Relaxed structures: Co2MnGa

In Co2MnGa, one Co atom in 16 was replaced by Mg, Mo or Bi. All runs used one cell of 32 atoms, in which the atoms and the lattice relaxed.

Mg substituting for Co in Co2MnGa (Fm-3m), 1 in 16, spin-polarized, relaxed in r2SCAN:
{"group": "F-43m", "cell": {"a": 11.47}, "sites": [["Co", "4b", 0, 0, 0.5], ["Co", "4c", 0.25, 0.25, 0.25], ["Co", "4d", 0.25, 0.25, 0.75], ["Co", "24f", 0, 0, 0.2489], ["Co", "24g", 0.0002, 0.25, 0.75], ["Ga", "16e", 0.124, 0.124, 0.376], ["Ga", "16e", 0.1303, 0.1303, 0.8697], ["Mg", "4a", 0, 0, 0], ["Mn", "16e", 0.1245, 0.1245, 0.6245], ["Mn", "16e", 0.1305, 0.1305, 0.1305]]}

Mg substituting for Co in Co2MnGa (Fm-3m), 1 in 16, spin-polarized, relaxed in PBEsol:
{"group": "F-43m", "cell": {"a": 11.338}, "sites": [["Co", "4b", 0, 0, 0.5], ["Co", "4c", 0.25, 0.25, 0.25], ["Co", "4d", 0.25, 0.25, 0.75], ["Co", "24f", 0, 0, 0.2495], ["Co", "24g", 0.0002, 0.25, 0.25], ["Ga", "16e", 0.1243, 0.1243, 0.3757], ["Ga", "16e", 0.129, 0.129, 0.871], ["Mg", "4a", 0, 0, 0], ["Mn", "16e", 0.1245, 0.1245, 0.6245], ["Mn", "16e", 0.1284, 0.1284, 0.1284]]}

Mg substituting for Co in Co2MnGa (Fm-3m), 1 in 16, spin-polarized, relaxed in r2SCAN+rVV10:
{"group": "F-43m", "cell": {"a": 11.43}, "sites": [["Co", "4b", 0, 0, 0.5], ["Co", "4c", 0.25, 0.25, 0.25], ["Co", "4d", 0.25, 0.25, 0.75], ["Co", "24f", 0, 0, 0.249], ["Co", "24g", 0.0002, 0.25, 0.75], ["Ga", "16e", 0.1241, 0.1241, 0.3759], ["Ga", "16e", 0.1301, 0.1301, 0.8699], ["Mg", "4a", 0, 0, 0], ["Mn", "16e", 0.1245, 0.1245, 0.6245], ["Mn", "16e", 0.1304, 0.1304, 0.1304]]}

Mo substituting for Co in Co2MnGa (Fm-3m), 1 in 16, spin-polarized, relaxed in r2SCAN (doubtful):
{"group": "F-43m", "cell": {"a": 11.442}, "sites": [["Co", "4b", 0, 0, 0.5], ["Co", "4c", 0.25, 0.25, 0.25], ["Co", "4d", 0.25, 0.25, 0.75], ["Co", "24f", 0, 0, 0.2498], ["Co", "24g", 0.0008, 0.25, 0.25], ["Ga", "16e", 0.1248, 0.1248, 0.3752], ["Ga", "16e", 0.1305, 0.1305, 0.8695], ["Mn", "16e", 0.1239, 0.1239, 0.6239], ["Mn", "16e", 0.1273, 0.1273, 0.1273], ["Mo", "4a", 0, 0, 0]]}

Mo substituting for Co in Co2MnGa (Fm-3m), 1 in 16, spin-polarized, relaxed in PBEsol (doubtful):
{"group": "F-43m", "cell": {"a": 11.331}, "sites": [["Co", "4b", 0, 0, 0.5], ["Co", "4c", 0.25, 0.25, 0.25], ["Co", "4d", 0.25, 0.25, 0.75], ["Co", "24f", 0, 0, 0.2508], ["Co", "24g", 0.0011, 0.25, 0.25], ["Ga", "16e", 0.125, 0.125, 0.375], ["Ga", "16e", 0.13, 0.13, 0.87], ["Mn", "16e", 0.1242, 0.1242, 0.6242], ["Mn", "16e", 0.1257, 0.1257, 0.1257], ["Mo", "4a", 0, 0, 0]]}

Mo substituting for Co in Co2MnGa (Fm-3m), 1 in 16, spin-polarized, relaxed in r2SCAN+rVV10 (doubtful):
{"group": "F-43m", "cell": {"a": 11.402}, "sites": [["Co", "4b", 0, 0, 0.5], ["Co", "4c", 0.25, 0.25, 0.25], ["Co", "4d", 0.25, 0.25, 0.75], ["Co", "24f", 0, 0, 0.2499], ["Co", "24g", 0.0008, 0.25, 0.25], ["Ga", "16e", 0.1248, 0.1248, 0.3752], ["Ga", "16e", 0.1305, 0.1305, 0.8695], ["Mn", "16e", 0.124, 0.124, 0.624], ["Mn", "16e", 0.1272, 0.1272, 0.1272], ["Mo", "4a", 0, 0, 0]]}

Bi substituting for Co in Co2MnGa (Fm-3m), 1 in 16, spin-polarized, relaxed in r2SCAN:
{"group": "F-43m", "cell": {"a": 11.602}, "sites": [["Bi", "4a", 0, 0, 0], ["Co", "4b", 0, 0, 0.5], ["Co", "4c", 0.25, 0.25, 0.25], ["Co", "4d", 0.25, 0.25, 0.75], ["Co", "24f", 0, 0, 0.2488], ["Co", "24g", 0.0002, 0.25, 0.25], ["Ga", "16e", 0.1235, 0.1235, 0.3765], ["Ga", "16e", 0.137, 0.137, 0.863], ["Mn", "16e", 0.1234, 0.1234, 0.6234], ["Mn", "16e", 0.1336, 0.1336, 0.1336]]}

Bi substituting for Co in Co2MnGa (Fm-3m), 1 in 16, spin-polarized, relaxed in PBEsol:
{"group": "F-43m", "cell": {"a": 11.463}, "sites": [["Bi", "4a", 0, 0, 0], ["Co", "4b", 0, 0, 0.5], ["Co", "4c", 0.25, 0.25, 0.25], ["Co", "4d", 0.25, 0.25, 0.75], ["Co", "24f", 0, 0, 0.2503], ["Co", "24g", 0.0007, 0.25, 0.25], ["Ga", "16e", 0.124, 0.124, 0.376], ["Ga", "16e", 0.1357, 0.1357, 0.8643], ["Mn", "16e", 0.1232, 0.1232, 0.6232], ["Mn", "16e", 0.1318, 0.1318, 0.1318]]}

Bi substituting for Co in Co2MnGa (Fm-3m), 1 in 16, spin-polarized, relaxed in r2SCAN+rVV10:
{"group": "F-43m", "cell": {"a": 11.559}, "sites": [["Bi", "4a", 0, 0, 0], ["Co", "4b", 0, 0, 0.5], ["Co", "4c", 0.25, 0.25, 0.25], ["Co", "4d", 0.25, 0.25, 0.75], ["Co", "24f", 0, 0, 0.2488], ["Co", "24g", 0.0002, 0.25, 0.25], ["Ga", "16e", 0.1236, 0.1236, 0.3764], ["Ga", "16e", 0.1368, 0.1368, 0.8632], ["Mn", "16e", 0.1234, 0.1234, 0.6234], ["Mn", "16e", 0.1335, 0.1335, 0.1335]]}
